Relaxed structures: Ba3SrTa2O9

In Ba3SrTa2O9, a fraction x of the Ta atoms was replaced by Nb. Every composition used one cell of 15 atoms with 2 of these sites, and the atoms and the lattice relaxed.

Ba3SrTa2O9 (P-3m1), relaxed in r2SCAN+rVV10 (VASP):
{"group": "P-3m1", "cell": {"a": 5.955, "c": 7.524}, "sites": [["Ba", "1a", 0, 0, 0], ["Ba", "2d", "1/3", "2/3", 0.3172], ["O", "3e", 0, 0.5, 0], ["O", "6i", 0.1782, 0.3564, 0.6986], ["Sr", "1b", 0, 0, 0.5], ["Ta", "2d", "1/3", "2/3", 0.8366]]}

Ba3SrTa2O9 (P-3m1), relaxed in OFR2 (VASP):
{"group": "P-3m1", "cell": {"a": 5.926, "c": 7.599}, "sites": [["Ba", "1a", 0, 0, 0], ["Ba", "2d", "1/3", "2/3", 0.3044], ["O", "3e", 0, 0.5, 0], ["O", "6i", 0.1762, 0.3525, 0.7017], ["Sr", "1b", 0, 0, 0.5], ["Ta", "2d", "1/3", "2/3", 0.8354]]}

Ba3SrTa2O9 (P-3m1), relaxed in LDA (SIESTA):
{"group": "P-3m1", "cell": {"a": 5.87, "c": 7.448}, "sites": [["Ba", "1a", 0, 0, 0], ["Ba", "2d", "1/3", "2/3", 0.3152], ["O", "3e", 0, 0.5, 0], ["O", "6i", 0.1767, 0.3535, 0.6994], ["Sr", "1b", 0, 0, 0.5], ["Ta", "2d", "1/3", "2/3", 0.8367]]}

Ba3SrTaNbO9 (P3m1), relaxed in r2SCAN+rVV10 (VASP):
{"group": "P3m1", "cell": {"a": 5.951, "c": 7.548}, "sites": [["Ba", "1a", 0, 0, 0.0015], ["Ba", "1b", "1/3", "2/3", 0.3086], ["Ba", "1c", "2/3", "1/3", 0.6867], ["Nb", "1b", "1/3", "2/3", 0.8334], ["O", "3d", 0.1778, 0.3555, 0.7006], ["O", "3d", 0.3558, 0.1779, 0.3015], ["O", "3d", 0.5007, 0.0015, 0.0005], ["Sr", "1a", 0, 0, 0.499], ["Ta", "1c", "2/3", "1/3", 0.1633]]}

Ba3SrTaNbO9 (P3m1), relaxed in OFR2 (VASP):
{"group": "P3m1", "cell": {"a": 5.921, "c": 7.634}, "sites": [["Ba", "1a", 0, 0, 0.0017], ["Ba", "1b", "1/3", "2/3", 0.2954], ["Ba", "1c", "2/3", "1/3", 0.7013], ["Nb", "1b", "1/3", "2/3", 0.832], ["O", "3d", 0.1758, 0.3516, 0.7039], ["O", "3d", 0.3515, 0.1758, 0.2979], ["O", "3d", 0.5007, 0.0014, 0.0002], ["Sr", "1a", 0, 0, 0.499], ["Ta", "1c", "2/3", "1/3", 0.1646]]}
